Relaxed structures: W2S3Se

The amount of Ta in W2S3Se was varied, by putting it in place of one W atom (next to 3 S and 3 Se) in cells of 24 and 12 atoms. In each cell the atoms and the lattice relaxed.

W2S3Se (P3m1), relaxed in r2SCAN+rVV10 (VASP):
{"group": "P3m1", "cell": {"a": 3.198, "c": 12.65}, "sites": [["S", "1b", "1/3", "2/3", 0.8791], ["S", "1c", "2/3", "1/3", 0.1245], ["S", "1c", "2/3", "1/3", 0.3698], ["Se", "1b", "1/3", "2/3", 0.622], ["W", "1b", "1/3", "2/3", 0.2472], ["W", "1c", "2/3", "1/3", 0.7573]]}

W2S3Se (P3m1), relaxed in LDA (SIESTA):
{"group": "P3m1", "cell": {"a": 3.164, "c": 12.117}, "sites": [["S", "1b", "1/3", "2/3", 0.8855], ["S", "1c", "2/3", "1/3", 0.1188], ["S", "1c", "2/3", "1/3", 0.3758], ["Se", "1b", "1/3", "2/3", 0.6143], ["W", "1b", "1/3", "2/3", 0.2474], ["W", "1c", "2/3", "1/3", 0.7582]]}

Ta substituting for W (next to 3 S and 3 Se) in W2S3Se (P3m1), 12.5% Ta, relaxed in r2SCAN+D3(BJ) (VASP):
{"group": "P3m1", "cell": {"a": 6.45, "c": 12.439}, "sites": [["S", "1a", 0, 0, 0.1223], ["S", "1a", 0, 0, 0.3701], ["S", "1b", "1/3", "2/3", 0.8801], ["S", "3d", 0.0001, 0.5001, 0.37], ["S", "3d", 0.3377, 0.1689, 0.8817], ["S", "3d", 0.5001, 0.0002, 0.1222], ["Se", "1b", "1/3", "2/3", 0.6226], ["Se", "3d", 0.3365, 0.1683, 0.6209], ["Ta", "1a", 0, 0, 0.7597], ["W", "1b", "1/3", "2/3", 0.2459], ["W", "3d", 0.3334, 0.1667, 0.246], ["W", "3d", 0.5005, 0.0009, 0.759]]}

Ta substituting for W (next to 3 S and 3 Se) in W2S3Se (P3m1), 12.5% Ta, relaxed in rev-vdW-DF2 (VASP):
{"group": "P3m1", "cell": {"a": 6.454, "c": 12.437}, "sites": [["S", "1a", 0, 0, 0.1209], ["S", "1a", 0, 0, 0.3712], ["S", "1b", "1/3", "2/3", 0.8818], ["S", "3d", 0.0001, 0.5001, 0.3712], ["S", "3d", 0.3376, 0.1688, 0.8834], ["S", "3d", 0.5001, 0.0003, 0.1207], ["Se", "1b", "1/3", "2/3", 0.621], ["Se", "3d", 0.3364, 0.1682, 0.6194], ["Ta", "1a", 0, 0, 0.76], ["W", "1b", "1/3", "2/3", 0.2457], ["W", "3d", 0.3334, 0.1667, 0.2459], ["W", "3d", 0.5005, 0.001, 0.7593]]}

Ta substituting for W (next to 3 S and 3 Se) in W2S3Se (P3m1), 12.5% Ta, relaxed in r2SCAN+rVV10 (VASP):
{"group": "P3m1", "cell": {"a": 6.45, "c": 12.509}, "sites": [["S", "1a", 0, 0, 0.1228], ["S", "1a", 0, 0, 0.3692], ["S", "1b", "1/3", "2/3", 0.8796], ["S", "3d", 0.0001, 0.5001, 0.3691], ["S", "3d", 0.338, 0.169, 0.8813], ["S", "3d", 0.5001, 0.0002, 0.1226], ["Se", "1b", "1/3", "2/3", 0.6236], ["Se", "3d", 0.3367, 0.1684, 0.6217], ["Ta", "1a", 0, 0, 0.76], ["W", "1b", "1/3", "2/3", 0.2457], ["W", "3d", 0.3334, 0.1667, 0.2458], ["W", "3d", 0.5005, 0.0009, 0.7591]]}

Ta substituting for W (next to 3 S and 3 Se) in W2S3Se (P3m1), 12.5% Ta, relaxed in LDA (SIESTA):
{"group": "P3m1", "cell": {"a": 6.374, "c": 11.975}, "sites": [["S", "1a", 0, 0, 0.1173], ["S", "1a", 0, 0, 0.3756], ["S", "1b", "1/3", "2/3", 0.8858], ["S", "3d", 0.0001, 0.5001, 0.3755], ["S", "3d", 0.3368, 0.1684, 0.8872], ["S", "3d", 0.5002, 0.0004, 0.117], ["Se", "1b", "1/3", "2/3", 0.6156], ["Se", "3d", 0.3357, 0.1678, 0.6141], ["Ta", "1a", 0, 0, 0.7601], ["W", "1b", "1/3", "2/3", 0.246], ["W", "3d", 0.3334, 0.1667, 0.2463], ["W", "3d", 0.5005, 0.001, 0.7599]]}

Ta substituting for W (next to 3 S and 3 Se) in W2S3Se (P3m1), 25% Ta, spin-polarized, relaxed in r2SCAN+D3(BJ) (VASP):
12
Lattice="3.2371 0 0 -1.6186 2.8034 0 0 0 25.0405" pbc="T T T"
S 1.619 0.934 1.537
W 0 1.869 3.075
S 1.619 0.934 4.613
Se 0 1.869 7.744
Ta 1.619 0.934 9.503
S 0 1.869 11.065
S 1.619 0.934 14.086
W 0 1.869 15.624
S 1.619 0.934 17.162
Se 0 1.869 20.304
W 1.619 0.934 22.003
S 0 1.869 23.527

Ta substituting for W (next to 3 S and 3 Se) in W2S3Se (P3m1), 25% Ta, spin-polarized, relaxed in rev-vdW-DF2 (VASP) (doubtful):
12
Lattice="3.239 0 0 -1.6195 2.805 0 0 0 25.0221" pbc="T T T"
S 1.619 0.935 1.524
W 0 1.87 3.077
S 1.619 0.935 4.63
Se 0 1.87 7.728
Ta 1.619 0.935 9.5
S 0 1.87 11.073
S 1.619 0.935 14.053
W 0 1.87 15.607
S 1.619 0.935 17.161
Se 0 1.87 20.266
W 1.619 0.935 21.987
S 0 1.87 23.527

Ta substituting for W (next to 3 S and 3 Se) in W2S3Se (P3m1), 25% Ta, spin-polarized, relaxed in r2SCAN+rVV10 (VASP):
12
Lattice="3.2372 0 0 -1.6186 2.8035 0 0 0 25.1874" pbc="T T T"
S 1.619 0.934 1.552
W 0 1.869 3.09
S 1.619 0.934 4.627
Se 0 1.869 7.794
Ta 1.619 0.934 9.557
S 0 1.869 11.124
S 1.619 0.934 14.18
W 0 1.869 15.718
S 1.619 0.934 17.256
Se 0 1.869 20.436
W 1.619 0.934 22.133
S 0 1.869 23.658

Ta substituting for W (next to 3 S and 3 Se) in W2S3Se (P3m1), 25% Ta, spin-polarized, relaxed in LDA (SIESTA) (doubtful):
12
Lattice="3.1975 0 0 -1.5987 2.7691 0 0 0 24.0921" pbc="T T T"
S 1.599 0.923 1.426
W 0 1.846 2.969
S 1.599 0.923 4.514
Se 0 1.846 7.385
Ta 1.599 0.923 9.151
S 0 1.846 10.702
S 1.599 0.923 13.476
W 0 1.846 15.022
S 1.599 0.923 16.566
Se 0 1.846 19.451
W 1.599 0.923 21.181
S 0 1.846 22.709
